Triclinic RbLi2InBr5Cl from first principles

This crystal was modelled from RbLi2InCl6 (R-3) by replacing 83.3% of the Cl by Br in an ordered pattern.

Method
r2SCAN: meta-GGA DFT (our DFT code), gave the structure
HSE06: hybrid DFT (VASP), at the r2SCAN geometry
PBEsol: plane-wave DFT (our DFT code), relaxed for itself

Computing times, on virtual CPUs of a shared AMD EPYC server
Method | k-points | One run
r2SCAN (our DFT code) | 5×5×5 | 2.8 min on 1 CPU
PBEsol (our DFT code) | 5×5×5 | 96 s on 1 CPU
DD-r2SCANH (our DFT code) | 3×3×3 | 1.8 min on 2 CPUs
HSE06 (VASP) | 3×3×3 | not given
One run is the wall time to compute the 10-atom cell from scratch, at fixed geometry with those k-points, plus any analysis of its bands, orbitals and charges, which differs between methods. One run of DD-r2SCANH (our DFT code) leaves out the run for its permittivity.

The formation energy's elemental references include the Br2 molecule.

Structure
The crystal is triclinic (P1). Its primitive cell in extended XYZ format, in Å:
10
Lattice="-6.7477 0.0014 0.0991 3.3749 -5.8573 0.0568 3.2527 1.8019 8.0548" pbc="T T T"
Li -0.138 -4.001 4.027
Li -0.049 -0.034 4.105
Br -1.196 -1.987 5.621
Br 1.106 -2.108 2.519
Br 2.221 -3.938 5.62
Br -2.368 -0.184 2.537
Br 2.213 -0.106 5.545
Cl -2.363 -3.979 2.825
Rb -3.278 -5.707 0.202
In 3.312 -2.056 4.054

Properties
Property | Method and value
Band gap (eV) | r2SCAN gives 3.55, HSE06 gives 4.20, PBEsol gives 2.96
Formation energy (eV/atom) | r2SCAN gives −1.668, PBEsol gives −1.491
Volume per atom (Å³) | r2SCAN gives 32.15, PBEsol gives 31.17
Mean static permittivity | r2SCAN gives 7.1, PBEsol gives 7.2
Bulk modulus (GPa) | PBEsol gives 14
Harmonic-mean electron mass (m_e) | r2SCAN gives 0.781, PBEsol gives 0.631

In r2SCAN the gap is direct; the valence edge is mainly Br p; the conduction edge is mainly In s and Br p. The hybrid DD-r2SCANH in our DFT code disagrees on the band gap, giving 5.98 eV.

Stability
At 0 K, r2SCAN finds no imaginary vibration at the zone centre.